TiMoW4PtAl (Pm)

TiMoW4PtAl was derived from TiMo5PtAl (Pmm2; itself made from Mo3Pt by substitution) by replacing 80% of the Mo by W in an ordered pattern.

Structure relaxed by r2SCAN in our DFT code. Relaxed separately: the machine-learned potential MACE-MPA-0.

Computing times, on virtual CPUs of a shared AMD EPYC server
Method | k-points | One run
r2SCAN (our DFT code) | 7×7×7 | 2.3 min on 1 CPU
r2SCAN-L (VASP) | 7×7×7 | not given
MACE-MPA-0 | n/a | under 1 s on 1 CPU
One run is the wall time to compute the 8-atom cell from scratch, at fixed geometry with those k-points, plus any analysis of its bands, orbitals and charges, which differs between methods.

The density of states is a broadened average over interpolated bands, and can be 20% or more from the value at the Fermi level itself.

Property | r2SCAN | MACE-MPA-0
Formation energy (eV/atom) | −0.152 | −0.183
Volume per atom (Å³) | 15.52 | 15.68
Bulk modulus (GPa) | 259 | 279
Density of states within 0.4 eV of E_F (states/eV per atom) | 0.84 | n/a
Shear modulus (GPa) | 111 | 112
Debye temperature from elasticity (K) | 367 | 370

It has no band gap in r2SCAN.

At 0 K, PBEsol in our DFT code finds no imaginary vibration at the zone centre.

data_TiMoW4PtAl
_symmetry_space_group_name_H-M 'Pm'
_symmetry_Int_Tables_number 6
_cell_length_a 4.968
_cell_length_b 5.028
_cell_length_c 4.971
_cell_angle_alpha 90
_cell_angle_beta 90.1
_cell_angle_gamma 90
loop_
_atom_site_label
_atom_site_fract_x
_atom_site_fract_y
_atom_site_fract_z
Al1 0.5039 0.5 0.4992
Ti1 0.7521 0 0.4994
W1 0.256 0 0.4994
W2 0.0082 0.5 0.7481
Mo1 0.0049 0.5 0.2564
W3 0.4931 0.2512 0.999
Pt1 0.9887 0 0.9994